Crystal record: Rh5Pb (R32)

This crystal was derived from Pd5Sn (R32) by replacing Sn by Pb, then replacing Pd by Rh.

The geometry is from PBEsol (420 eV cutoff) under symmetry constraints. Values from the hybrid HSE06, the machine-learned potential MACE-MPA-0 and r2SCAN follow a separate relaxation.

Computing times, on virtual CPUs of a shared AMD EPYC server
Method | k-points | One run
PBEsol | 9×9×9 | 47 s on 1 CPU
r2SCAN | 9×9×9 | 43 s on 1 CPU
HSE06 | 7×7×7 | 93 s on 4 CPUs
MACE-MPA-0 | n/a | under 1 s on 1 CPU
PBEsol+DMFT (w2dynamics) | 10×10×10 | not given
One run is the wall time to compute the 6-atom cell from scratch, at fixed geometry with those k-points, plus any analysis of its bands, orbitals and charges, which differs between methods. DMFT's k-points and times are for primitive cells, which can have fewer atoms, and one run covers its bands and all the iterations of its loop.

HSE06 tends to make a metal's bands too wide and its moments too large, so a GGA is often nearer to measurement. The density of states is a broadened average over interpolated bands, and can be 20% or more from the value at the Fermi level itself.

The crystal is trigonal (R32). Its primitive cell in extended XYZ format, in Å:
6
Lattice="2.4004 1.3859 4.4723 -2.4004 1.3859 4.4723 0 -2.7718 4.4723" pbc="T T T"
Rh 0 0 2.291
Rh 0 0 11.126
Rh 0.86 1.386 4.472
Rh -1.63 0.051 4.472
Rh 0.77 -1.437 4.472
Pb 0 0 6.709

Property | PBEsol | HSE06 | MACE-MPA-0 | r2SCAN
Formation energy (eV/atom) | 0.137 | 0.066 | 0.096 | 0.118
Volume per atom (Å³) | 14.88 | 14.89 | 15.33 | 15.14
Bulk modulus (GPa) | 234 | n/a | 197 | 222
Density of states at E_F (states/eV per atom) | 1.68 | 1.09 | n/a | 1.65
Shear modulus (GPa) | 66 | n/a | 65 | 56
Debye temperature from elasticity (K) | 302 | n/a | 300 | 280
Highest phonon at Γ (cm⁻¹) | 214 | 192 | 172 | 203

It has no band gap in PBEsol, and the states at the Fermi level are mainly Rh d. It has none in HSE06 either. Dynamical mean-field theory (PBEsol+DMFT in w2dynamics; U = 4.5 eV and J = 0.67 eV on Rh d) describes the paramagnet at 600 K. Such results depend on U and J. The paramagnet is a Fermi liquid. It has a mass enhancement of 1.3 and no large unscreened d moment.

At 0 K, PBEsol finds no imaginary vibration at the zone centre, though HSE06 finds it unstable, with imaginary vibration at the zone centre (down to 84i cm⁻¹). In PBEsol it is unstable against its elements.